Relaxed structures: TlGaSeTe

The Se and Te atoms of TlGaSeTe were arranged in different patterns on the sites that they share. All patterns used one cell of 16 atoms with 8 of these sites, and the atoms and the lattice relaxed.

TlGaSeTe (Fmmm), relaxed in PBE (VASP):
{"group": "Fmmm", "cell": {"a": 6.752, "b": 11.856, "c": 12.093}, "sites": [["Ga", "8g", 0.2371, 0, 0], ["Se", "8i", 0, 0, 0.1556], ["Te", "8h", 0, 0.1697, 0.5], ["Tl", "8f", 0.25, 0.25, 0.25]]}

TlGaSeTe (Ima2), relaxed in PBE (VASP):
{"group": "Ima2", "cell": {"a": 6.709, "b": 8.513, "c": 8.448}, "sites": [["Ga", "4a", 0, 0, 0.2296], ["Se", "4b", 0.25, 0.6519, 0.5778], ["Te", "4b", 0.25, 0.1722, 0.4057], ["Tl", "4a", 0, 0, 0.7376]]}
